Relaxed structures: TiMnRhSn

One point defect at a time was put into TiMnRhSn: Ti vacancy; Rh-on-Mn antisite; Sn vacancy. The perfect cell has 32 atoms. Its lattice was held, and the atoms relaxed.

TiMnRhSn (F-43m), relaxed in PBEsol:
{"group": "F-43m", "cell": {"a": 6.137}, "sites": [["Mn", "4d", 0.25, 0.25, 0.75], ["Rh", "4c", 0.25, 0.25, 0.25], ["Sn", "4b", 0, 0, 0.5], ["Ti", "4a", 0, 0, 0]]}

A neutral Ti vacancy in TiMnRhSn (F-43m), 32-atom cell, spin-polarized, relaxed in PBEsol:
{"group": "F-43m", "cell": {"a": 12.273}, "sites": [["Mn", "16e", 0.1237, 0.1237, 0.1237], ["Mn", "16e", 0.1242, 0.1242, 0.6242], ["Rh", "16e", 0.1252, 0.1252, 0.3748], ["Rh", "16e", 0.1271, 0.1271, 0.8729], ["Sn", "4c", 0.25, 0.25, 0.25], ["Sn", "4d", 0.25, 0.25, 0.75], ["Sn", "24f", 0, 0, 0.2475], ["Ti", "4b", 0, 0, 0.5], ["Ti", "24g", 0.0018, 0.25, 0.75]]}

A neutral Rh-on-Mn antisite in TiMnRhSn (F-43m), 32-atom cell, spin-polarized, relaxed in PBEsol:
{"group": "F-43m", "cell": {"a": 12.273}, "sites": [["Mn", "4c", 0.25, 0.25, 0.25], ["Mn", "24f", 0, 0, 0.251], ["Rh", "4a", 0, 0, 0], ["Rh", "4b", 0, 0, 0.5], ["Rh", "4d", 0.25, 0.25, 0.75], ["Rh", "24g", 0, 0.25, 0.75], ["Sn", "16e", 0.1234, 0.1234, 0.8766], ["Sn", "16e", 0.1257, 0.1257, 0.3743], ["Ti", "16e", 0.123, 0.123, 0.623], ["Ti", "16e", 0.1257, 0.1257, 0.1257]]}

A neutral Sn vacancy in TiMnRhSn (F-43m), 32-atom cell, spin-polarized, relaxed in PBEsol:
{"group": "F-43m", "cell": {"a": 12.273}, "sites": [["Mn", "16e", 0.1251, 0.1251, 0.1251], ["Mn", "16e", 0.1313, 0.1313, 0.6313], ["Rh", "16e", 0.1234, 0.1234, 0.3766], ["Rh", "16e", 0.1299, 0.1299, 0.8701], ["Sn", "4c", 0.25, 0.25, 0.25], ["Sn", "24f", 0, 0, 0.2475], ["Ti", "4a", 0, 0, 0], ["Ti", "4b", 0, 0, 0.5], ["Ti", "24g", 0.0041, 0.25, 0.75]]}
